Computed properties of WTi7N8 (P-3m1)

WTi7N8 was built from WMo7N8 (P3m1; itself made from MoN by substitution) by replacing Mo by Cr, then replacing Cr by Ti.

The geometry is from PBEsol (VASP, 520 eV cutoff) under symmetry constraints. Values from the machine-learned potential SevenNet-0 follow a separate relaxation.

Computing times, on virtual CPUs of a shared server
Method | k-points | One run
PBEsol (VASP) | 6×6×6 | 4.1 min on 2 CPUs
MS2 (VASP) | 6×6×6 | 2.5 min on 8 CPUs
SevenNet-0 | n/a | 1.1 s on 1 CPU
One run is the wall time to compute the 16-atom cell from scratch, at fixed geometry with those k-points, plus any analysis of its bands, orbitals and charges, which differs between methods.

The density of states is a broadened average over interpolated bands, and can be 20% or more from the value at the Fermi level itself.

The crystal is trigonal (P-3m1). Its primitive cell in extended XYZ format, in Å:
16
Lattice="5.8052 0 0 -2.9026 5.0275 0 0 0 5.2937" pbc="T T T"
N 4.355 0.837 3.931
N 1.452 4.19 1.267
N 0 1.675 1.267
N 2.903 3.352 3.931
N 1.451 0.837 3.931
N -1.452 4.19 1.267
N 2.903 1.676 1.277
N 0 3.352 3.92
Ti 1.451 2.514 2.599
Ti -1.451 2.514 5.245
Ti 0 5.027 5.245
Ti 2.903 0 2.599
Ti -1.451 2.514 2.599
Ti 1.451 2.514 5.245
Ti 0 0 5.245
W 0 0 2.599

At 0 K, SevenNet-0 finds no imaginary vibration in a supercell of 32 atoms.

Property | PBEsol | SevenNet-0
Formation energy (eV/atom) | −1.539 | −1.422
Volume per atom (Å³) | 9.66 | 9.95
Bulk modulus (GPa) | n/a | 309
Density of states within 0.4 eV of E_F (states/eV per atom) | 0.54 | n/a

It has no band gap in PBEsol, and the states at the Fermi level are mainly Ti d.